Crystal record: Ti2MnRh2AuGa2 (P-4m2)

Ti2MnRh2AuGa2 was derived from Ti2MnRh2CuGa2 (P-4m2) by replacing Cu by Au.

How was it computed?
r2SCAN: meta-GGA DFT (our DFT code), gave the structure
HSE06: hybrid DFT (our DFT code), relaxed for itself
PBEsol: plane-wave DFT (our DFT code), relaxed for itself

Computing times, on virtual CPUs of a shared AMD EPYC server
Method | k-points | One run
r2SCAN (our DFT code) | 10×10×7 | 93 s on 1 CPU
PBEsol (our DFT code) | 10×10×7 | 60 s on 1 CPU
mBEEF (VASP) | 10×10×7 | not given
r2SCAN (our DFT code, second run) | 10×10×7 | 87 s on 1 CPU
HSE06 (our DFT code) | 8×8×6 | 58 s on 8 CPUs
HSE12+SOC (our DFT code) | 8×8×6 | 6.2 min on 16 CPUs
One run is the wall time to compute the 8-atom cell from scratch, at fixed geometry with those k-points, plus any analysis of its bands, orbitals and charges, which differs between methods.

The properties listed below are for a state with no moment on Mn. The formation energy's elemental references include antiferromagnetic fcc Mn. HSE06 tends to make a metal's bands too wide and its moments too large, so a GGA is often nearer to measurement. The density of states is a broadened average over interpolated bands, and can be 20% or more from the value at the Fermi level itself.

Where are the atoms?
data_Ti2MnRh2AuGa2
_symmetry_space_group_name_H-M 'P-4m2'
_symmetry_Int_Tables_number 115
_cell_length_a 4.221
_cell_length_b 4.221
_cell_length_c 6.366
_cell_angle_alpha 90
_cell_angle_beta 90
_cell_angle_gamma 90
loop_
_atom_site_label
_atom_site_fract_x
_atom_site_fract_y
_atom_site_fract_z
Ti1 0 0.5 0.23
Mn1 0 0 0
Au1 0.5 0.5 0.5
Ga1 0.5 0 0.2342
Rh1 0.5 0.5 0
Rh2 0 0 0.5

What does the calculation predict?
Property | Method and value
Formation energy (eV/atom) | r2SCAN gives −0.587, HSE06 gives −0.546, PBEsol gives −0.608
Volume per atom (Å³) | r2SCAN gives 14.18, HSE06 gives 14.12, PBEsol gives 13.96
Bulk modulus (GPa) | r2SCAN gives 197, HSE06 gives 199, PBEsol gives 199
Density of states at E_F (states/eV per atom) | r2SCAN gives 0.40, HSE06 gives 0.27, PBEsol gives 0.54
Shear modulus (GPa) | r2SCAN gives 65, HSE06 gives 75
Debye temperature from elasticity (K) | r2SCAN gives 351, HSE06 gives 374

It has no band gap in r2SCAN. It has none in HSE06 or HSE12+SOC either.

What is known of its stability?
At 0 K, PBEsol finds no imaginary vibration at the zone centre.